Relaxed structures: Na3Ca2TaO6

One point defect at a time was put into Na3Ca2TaO6: Ca vacancy; Cu interstitial. The perfect cell has 24 atoms. Its lattice was held, and the atoms relaxed.

Na3Ca2TaO6 (Fddd), relaxed in r2SCAN:
{"group": "Fddd", "origin": 2, "cell": {"a": 6.573, "b": 9.459, "c": 19.596}, "sites": [["Ca", "16g", 0.125, 0.125, 0.2944], ["Na", "8b", 0.125, 0.125, 0.625], ["Na", "16g", 0.125, 0.125, 0.4616], ["O", "16f", 0.125, 0.3375, 0.125], ["O", "32h", 0.0907, 0.3712, 0.3014], ["Ta", "8a", 0.125, 0.125, 0.125]]}

A neutral Ca vacancy in Na3Ca2TaO6 (Fddd), 24-atom cell, spin-polarized, relaxed in r2SCAN:
23
Lattice="3.2866 4.7296 0 -3.2866 4.7296 0 3.2866 0 9.7979" pbc="T T T"
Na 0.047 4.555 0.074
O 0.178 7.55 0.073
O -1.9 4.507 1.378
O 1.909 4.882 1.39
Na 1.789 7.069 1.73
Na -0.014 4.721 3.075
Ca 3.216 4.657 3.239
O 0.098 2.267 3.514
O -0.155 7.058 3.676
O 1.554 4.316 4.829
O 1.558 0.322 4.885
Ta 1.44 2.322 4.853
Na 1.645 7.17 4.985
O 3.044 2.339 6.243
Ca -0.008 4.767 6.45
O 3.485 7.124 6.39
Na 3.238 4.717 6.59
Ca 1.67 2.45 8.191
O 5.167 4.75 8.33
O 1.445 4.753 8.286
Na 1.763 7.084 8.289
O 3.309 2.063 9.683
Ta 3.24 0.158 9.782

A neutral Ca vacancy in Na3Ca2TaO6 (Fddd), 24-atom cell, spin-polarized, relaxed in PBEsol:
23
Lattice="3.2845 4.7197 0 -3.2845 4.7197 0 3.2845 0 9.7634" pbc="T T T"
Na 0.038 4.515 0.082
O 0.185 7.557 0.054
O -1.905 4.515 1.375
O 1.904 4.862 1.391
Na 1.7 7.047 1.79
Na -0.012 4.716 3.094
Ca 3.234 4.651 3.248
O 0.115 2.261 3.517
O -0.177 7.081 3.595
Ta 1.544 2.324 4.791
O 1.587 4.336 4.83
O 1.594 0.317 4.859
Na 1.627 7.09 4.96
O 3.025 2.316 6.321
Ca -0.012 4.726 6.409
O 3.503 7.118 6.363
Na 3.252 4.716 6.543
Ca 1.655 2.421 8.13
Na 1.722 7.085 8.19
O 1.426 4.736 8.276
O 5.157 4.75 8.304
Ta 3.233 0.173 9.739
O 3.297 2.076 9.663

A neutral Ca vacancy in Na3Ca2TaO6 (Fddd), 24-atom cell, spin-polarized, relaxed in r2SCAN+rVV10:
23
Lattice="3.2733 4.7078 0 -3.2733 4.7078 0 3.2733 0 9.768" pbc="T T T"
Na 0.041 4.543 0.072
O 0.168 7.504 0.077
O -1.889 4.49 1.377
O 1.891 4.854 1.392
Na 1.77 7.035 1.735
Na -0.009 4.693 3.053
Ca 3.208 4.636 3.229
O 0.102 2.262 3.496
O -0.148 7.022 3.651
Ta 1.444 2.312 4.836
O 1.555 4.306 4.818
O 1.558 0.314 4.869
Na 1.641 7.128 4.966
O 3.039 2.332 6.232
Ca -0.008 4.742 6.431
O 3.469 7.087 6.369
Na 3.23 4.696 6.577
Ca 1.661 2.436 8.166
Na 1.746 7.055 8.248
O 1.441 4.731 8.263
O 5.138 4.73 8.302
O 3.294 2.063 9.662
Ta 3.224 0.16 9.758

A neutral Cu interstitial in Na3Ca2TaO6 (Fddd), 24-atom cell, relaxed in r2SCAN:
25
Lattice="3.2866 4.7296 0 -3.2866 4.7296 0 3.2866 0 9.7979" pbc="T T T"
O 0.098 2.016 0
Ta -3.158 4.713 0.034
O 0.114 7.418 0.1
O -1.722 4.837 1.415
O 2.006 4.703 1.456
Ca 1.668 2.41 1.61
Na 1.835 7.188 1.657
Na 0.282 5.211 2.635
Ca 3.421 4.622 3.355
O 0.272 2.18 3.504
O -0.218 7.096 3.525
Cu -0.666 3.633 4.114
O 1.744 0.237 5.029
Ta 1.737 2.31 5.018
O 1.748 4.308 5.001
Na 1.582 6.496 5.12
O 3.547 6.995 6.42
O 3.157 2.235 6.457
Ca 0.059 4.616 6.616
Na 3.404 4.594 6.677
Na 1.739 7.034 8.153
Ca 1.712 2.288 8.271
O 1.523 4.626 8.379
O 5.242 4.705 8.407
Na 3.383 4.675 9.725

A neutral Cu interstitial in Na3Ca2TaO6 (Fddd), 24-atom cell, relaxed in PBEsol:
25
Lattice="3.2845 4.7197 0 -3.2845 4.7197 0 3.2845 0 9.7634" pbc="T T T"
Ta -3.157 4.703 0.033
O 0.112 7.398 0.099
O -1.726 4.835 1.418
O 2.01 4.683 1.456
Ca 1.666 2.406 1.601
Na 1.84 7.183 1.648
Na 0.29 5.213 2.628
Ca 3.422 4.609 3.341
O 0.272 2.166 3.489
O -0.227 7.096 3.508
Cu -0.65 3.621 4.102
O 1.753 0.236 4.999
Ta 1.73 2.308 5.002
O 1.751 4.299 4.992
Na 1.568 6.48 5.103
O 3.144 2.223 6.437
O 3.545 6.983 6.402
Ca 0.054 4.604 6.596
Na 3.405 4.582 6.653
Na 1.74 7.016 8.126
Ca 1.711 2.283 8.245
O 1.52 4.606 8.343
O 5.239 4.702 8.373
Na 3.379 4.666 9.689
O 3.383 2.013 9.759

A neutral Cu interstitial in Na3Ca2TaO6 (Fddd), 24-atom cell, relaxed in r2SCAN+rVV10:
25
Lattice="3.2733 4.7078 0 -3.2733 4.7078 0 3.2733 0 9.768" pbc="T T T"
O 0.102 2.011 0.001
Ta -3.141 4.69 0.032
O 0.117 7.375 0.099
O -1.706 4.804 1.418
O 1.995 4.682 1.451
Ca 1.669 2.395 1.605
Na 1.828 7.148 1.659
Na 0.285 5.176 2.635
Ca 3.403 4.604 3.341
O 0.265 2.179 3.478
O -0.204 7.062 3.513
Cu -0.669 3.619 4.109
O 1.722 0.236 5.017
Ta 1.729 2.301 5.001
O 1.734 4.296 4.976
Na 1.574 6.47 5.107
O 3.146 2.231 6.439
O 3.522 6.963 6.4
Ca 0.058 4.596 6.595
Na 3.384 4.576 6.665
Na 1.733 7.003 8.122
Ca 1.705 2.277 8.245
O 1.526 4.608 8.347
O 5.218 4.679 8.378
Na 3.374 4.652 9.699
